Relaxed structures: Ag2Al2Se2TeS

Hydrostatic pressure was applied to Ag2Al2Se2TeS. The atoms and the lattice relaxed at each pressure.

Ag2Al2Se2TeS (P1), at 2 GPa, relaxed in r2SCAN:
8
Lattice="4.1285 -4.1166 -0.0314 4.3383 4.3263 0.0269 -4.1014 -0.0618 5.3975" pbc="T T T"
Se 4.188 -0.937 1.223
Te 0.105 -1.189 1.476
Al 2.348 -0.982 2.733
Ag 2.025 3.493 2.946
Se 2.224 1.016 4.026
S -1.587 1.299 4.069
Ag 0.312 -3.264 5.12
Al 0.251 1.008 5.358

Ag2Al2Se2TeS (P1), at 2 GPa, relaxed in PBEsol:
8
Lattice="4.077 -4.0639 -0.0253 4.2573 4.2441 0.012 -4.0426 -0.0614 5.4123" pbc="T T T"
Se 4.136 -0.994 1.197
Te 0.057 -1.162 1.513
Al 2.316 -0.957 2.736
Ag 1.923 3.453 2.938
Se 2.23 1.048 4.032
S -1.578 1.268 4.074
Ag 0.344 -3.289 5.129
Al 0.257 0.972 5.376

Ag2Al2Se2TeS (P1), at 4 GPa, relaxed in r2SCAN:
8
Lattice="4.0923 -4.0768 -0.0222 4.3162 4.3003 0.0229 -4.0697 -0.0768 5.3015" pbc="T T T"
Se 4.153 -0.955 1.17
Te 0.077 -1.19 1.491
Al 2.334 -0.957 2.681
Ag 1.96 3.497 2.905
Se 2.237 1.035 3.954
S -1.553 1.296 3.997
Ag 0.335 -3.3 5.023
Al 0.273 0.99 5.269

Ag2Al2Se2TeS (P1), at 4 GPa, relaxed in PBEsol:
8
Lattice="4.0491 -4.0322 -0.0253 4.2332 4.2159 0.0073 -4.0204 -0.0656 5.3165" pbc="T T T"
Se 4.094 -1.017 1.138
Te 0.032 -1.17 1.526
Al 2.302 -0.929 2.684
Ag 1.862 3.463 2.878
Se 2.236 1.073 3.954
S -1.554 1.272 4.004
Ag 0.363 -3.318 5.032
Al 0.276 0.957 5.283

Ag2Al2Se2TeS (P1), at 6 GPa, relaxed in r2SCAN:
8
Lattice="4.0704 -4.0517 -0.0205 4.2959 4.2769 0.0172 -4.0525 -0.0819 5.2115" pbc="T T T"
Se 4.12 -0.97 1.119
Te 0.054 -1.193 1.498
Al 2.319 -0.938 2.631
Ag 1.912 3.494 2.85
Se 2.244 1.05 3.885
S -1.537 1.294 3.926
Ag 0.353 -3.318 4.94
Al 0.285 0.979 5.179

Ag2Al2Se2TeS (P1), at 6 GPa, relaxed in PBEsol:
8
Lattice="4.0328 -4.0123 -0.0339 4.2134 4.1925 -0.0024 -4.015 -0.0638 5.2247" pbc="T T T"
Se 4.046 -1.038 1.073
Te 0.005 -1.181 1.532
Al 2.284 -0.901 2.629
Ag 1.807 3.468 2.802
Se 2.239 1.095 3.88
S -1.543 1.276 3.928
Ag 0.385 -3.338 4.946
Al 0.283 0.947 5.184
